Relaxed structures: ZrSeTe

Biaxial strain was applied to a sheet of ZrSeTe in its plane. Positive strain is tensile. Only the atoms relaxed in the strained cells.

A sheet of ZrSeTe, relaxed in vdW-DF-cx (SIESTA):
3
Lattice="3.8529 0 0 -1.9264 3.3367 0 0 0 16.4265" pbc="T T F"
Se 0 0 6.526
Zr 0 2.224 8.018
Te 1.926 1.112 9.911

A sheet of ZrSeTe, -3% biaxial strain in its plane, relaxed in PBEsol (Quantum ESPRESSO):
3
Lattice="3.6967 0 0 -1.8483 3.2014 0 0 0 16.4265" pbc="T T F"
Se 0 0 6.467
Zr 0 2.134 8.019
Te 1.848 1.067 9.968

A sheet of ZrSeTe, -3% biaxial strain in its plane, relaxed in PBE (GPAW):
3
Lattice="3.7627 0 0 -1.8813 3.2586 0 0 0 16.4265" pbc="T T F"
Se 0 0 6.472
Zr 0 2.172 8.019
Te 1.881 1.086 9.964

A sheet of ZrSeTe, -3% biaxial strain in its plane, relaxed in r2SCAN (GPAW):
3
Lattice="3.7942 0 0 -1.8971 3.2859 0 0 0 16.4265" pbc="T T F"
Se 0 0 6.507
Zr 0 2.191 8.022
Te 1.897 1.095 9.926

A sheet of ZrSeTe, -3% biaxial strain in its plane, relaxed in vdW-DF-cx (SIESTA):
3
Lattice="3.7364 0 0 -1.8682 3.2358 0 0 0 16.4265" pbc="T T F"
Se 0 0 6.462
Zr 0 2.157 8.02
Te 1.868 1.079 9.973

A sheet of ZrSeTe, -1.5% biaxial strain in its plane, relaxed in PBEsol (Quantum ESPRESSO):
3
Lattice="3.7539 0 0 -1.8769 3.2509 0 0 0 16.4265" pbc="T T F"
Se 0 0 6.497
Zr 0 2.167 8.017
Te 1.877 1.084 9.941

A sheet of ZrSeTe, -1.5% biaxial strain in its plane, relaxed in PBE (GPAW):
3
Lattice="3.8208 0 0 -1.9104 3.3089 0 0 0 16.4265" pbc="T T F"
Se 0 0 6.504
Zr 0 2.206 8.018
Te 1.91 1.103 9.932

A sheet of ZrSeTe, -1.5% biaxial strain in its plane, relaxed in r2SCAN (GPAW):
3
Lattice="3.8529 0 0 -1.9264 3.3367 0 0 0 16.4265" pbc="T T F"
Se 0 0 6.535
Zr 0 2.224 8.021
Te 1.926 1.112 9.899

A sheet of ZrSeTe, -1.5% biaxial strain in its plane, relaxed in vdW-DF-cx (SIESTA):
3
Lattice="3.7942 0 0 -1.8971 3.2859 0 0 0 16.4265" pbc="T T F"
Se 0 0 6.496
Zr 0 2.191 8.02
Te 1.897 1.095 9.939

A sheet of ZrSeTe, +1.5% biaxial strain in its plane, relaxed in PBEsol (Quantum ESPRESSO):
3
Lattice="3.8682 0 0 -1.9341 3.35 0 0 0 16.4265" pbc="T T F"
Se 0 0 6.561
Zr 0 2.233 8.015
Te 1.934 1.117 9.879

A sheet of ZrSeTe, +1.5% biaxial strain in its plane, relaxed in PBE (GPAW):
3
Lattice="3.9372 0 0 -1.9686 3.4097 0 0 0 16.4265" pbc="T T F"
Se 0 0 6.563
Zr 0 2.273 8.015
Te 1.969 1.137 9.877

A sheet of ZrSeTe, +1.5% biaxial strain in its plane, relaxed in r2SCAN (GPAW):
3
Lattice="3.9702 0 0 -1.9851 3.4383 0 0 0 16.4265" pbc="T T F"
Se 0 0 6.592
Zr 0 2.292 8.017
Te 1.985 1.146 9.846

A sheet of ZrSeTe, +1.5% biaxial strain in its plane, relaxed in vdW-DF-cx (SIESTA):
3
Lattice="3.9098 0 0 -1.9549 3.3859 0 0 0 16.4265" pbc="T T F"
Se 0 0 6.554
Zr 0 2.257 8.016
Te 1.955 1.129 9.885

A sheet of ZrSeTe, +3% biaxial strain in its plane, relaxed in PBEsol (Quantum ESPRESSO):
3
Lattice="3.9254 0 0 -1.9627 3.3995 0 0 0 16.4265" pbc="T T F"
Se 0 0 6.59
Zr 0 2.266 8.012
Te 1.963 1.133 9.852

A sheet of ZrSeTe, +3% biaxial strain in its plane, relaxed in PBE (GPAW):
3
Lattice="3.9954 0 0 -1.9977 3.4601 0 0 0 16.4265" pbc="T T F"
Se 0 0 6.593
Zr 0 2.307 8.013
Te 1.998 1.153 9.849

A sheet of ZrSeTe, +3% biaxial strain in its plane, relaxed in r2SCAN (GPAW):
3
Lattice="4.0289 0 0 -2.0144 3.4891 0 0 0 16.4265" pbc="T T F"
Se 0 0 6.62
Zr 0 2.326 8.015
Te 2.014 1.163 9.819

A sheet of ZrSeTe, +3% biaxial strain in its plane, relaxed in vdW-DF-cx (SIESTA):
3
Lattice="3.9675 0 0 -1.9838 3.436 0 0 0 16.4265" pbc="T T F"
Se 0 0 6.582
Zr 0 2.291 8.015
Te 1.984 1.145 9.858
